Relaxed structures: BiSI

In BiSI, one Bi atom in 8 was replaced by Hf or Pb. All runs used one cell of 24 atoms, in which the atoms and the lattice relaxed.

Hf substituting for Bi in BiSI (Pnma), 1 in 8, relaxed in r2SCAN+D3(BJ) (VASP):
24
Lattice="0 -8.3338 0 8.5785 0 0.0956 0.1086 4.1669 10.5929" pbc="T T T"
S 7.252 -4.916 0.394
S 7.252 -1.334 0.394
Bi 1.086 -5.241 1.292
Bi 1.086 -1.009 1.292
I 4.165 -7.292 1.853
I 4.22 -3.125 1.963
I 8.458 1.042 3.448
I 8.504 -3.125 3.582
Bi 5.376 -5.203 4.049
Bi 5.376 -1.047 4.049
S 2.918 -5.211 4.9
S 2.918 -1.039 4.9
S 5.705 -3.125 5.813
S 5.69 1.042 5.788
Bi 3.236 1.042 6.628
Bi 3.272 -3.125 6.69
I 8.607 -5.383 7.324
I 8.607 -0.867 7.324
I 4.487 -1.072 8.785
I 4.487 3.155 8.785
Bi 7.38 -3.125 9.461
Hf 8.175 1.042 9.485
S 1.337 -3.125 10.116
S 1.806 1.042 10.136

Hf substituting for Bi in BiSI (Pnma), 1 in 8, relaxed in rev-vdW-DF2 (VASP):
24
Lattice="0 -8.3283 0 8.5092 0 0.1188 0.1371 4.1641 10.5229" pbc="T T T"
S 7.169 -4.93 0.466
S 7.169 -1.316 0.466
Bi 1.14 -5.247 1.28
Bi 1.14 -0.999 1.28
I 4.135 -7.287 1.821
I 4.172 -3.123 1.932
I 8.425 1.041 3.493
I 8.449 -3.123 3.613
Bi 5.397 -5.197 4.029
Bi 5.397 -1.049 4.029
S 2.889 -5.198 4.84
S 2.889 -1.049 4.84
S 5.697 -3.123 5.819
S 5.676 1.041 5.785
Bi 3.172 1.041 6.584
Bi 3.217 -3.123 6.654
I 8.547 -5.369 7.292
I 8.547 -0.877 7.292
I 4.498 -1.057 8.76
I 4.498 3.139 8.76
Bi 7.289 -3.123 9.409
Hf 8.071 1.041 9.468
S 1.378 -3.123 10.005
S 1.814 1.041 10.021

Pb substituting for Bi in BiSI (Pnma), 1 in 8, relaxed in r2SCAN+D3(BJ) (VASP):
24
Lattice="0 -8.3061 0 8.6273 0 0.0265 0.0317 4.153 10.3802" pbc="T T T"
S 7.253 -5.265 0.579
S 7.253 -0.964 0.579
Bi 1.124 -5.158 1.21
Bi 1.124 -1.071 1.21
I 4.223 -7.268 1.807
I 4.275 -3.115 1.816
I 8.558 -3.115 3.418
I 8.53 1.038 3.472
Bi 5.459 -5.198 3.938
Bi 5.459 -1.032 3.938
S 2.968 -5.197 4.708
S 2.968 -1.033 4.708
S 5.698 -3.115 5.708
S 5.69 1.038 5.725
Bi 3.208 -3.115 6.485
Bi 3.202 1.038 6.489
I 0.146 -5.18 6.945
I 0.146 -1.049 6.945
I 4.421 -1.054 8.619
I 4.421 3.13 8.619
Pb 7.412 1.038 9.072
Bi 7.538 -3.115 9.18
S 1.418 -3.115 9.836
S 1.414 1.038 9.876

Pb substituting for Bi in BiSI (Pnma), 1 in 8, relaxed in rev-vdW-DF2 (VASP):
24
Lattice="0 -8.3343 0 8.5842 0 0.0031 0.0038 4.1671 10.2692" pbc="T T T"
S 7.205 -5.287 0.596
S 7.205 -0.963 0.596
Bi 1.155 -5.177 1.198
Bi 1.155 -1.074 1.198
I 4.22 -7.292 1.742
I 4.268 -3.125 1.756
I 8.516 -3.125 3.395
I 8.503 1.042 3.46
Bi 5.488 -5.214 3.888
Bi 5.488 -1.037 3.888
S 2.943 -5.216 4.581
S 2.943 -1.034 4.581
S 5.67 -3.125 5.679
S 5.668 1.042 5.696
Bi 3.117 -3.125 6.377
Bi 3.12 1.042 6.39
I 0.145 -5.197 6.859
I 0.145 -1.054 6.859
I 4.34 -1.066 8.541
I 4.34 3.15 8.541
Pb 7.252 1.042 8.95
Bi 7.414 -3.125 9.068
S 1.386 -3.125 9.696
S 1.368 1.042 9.733
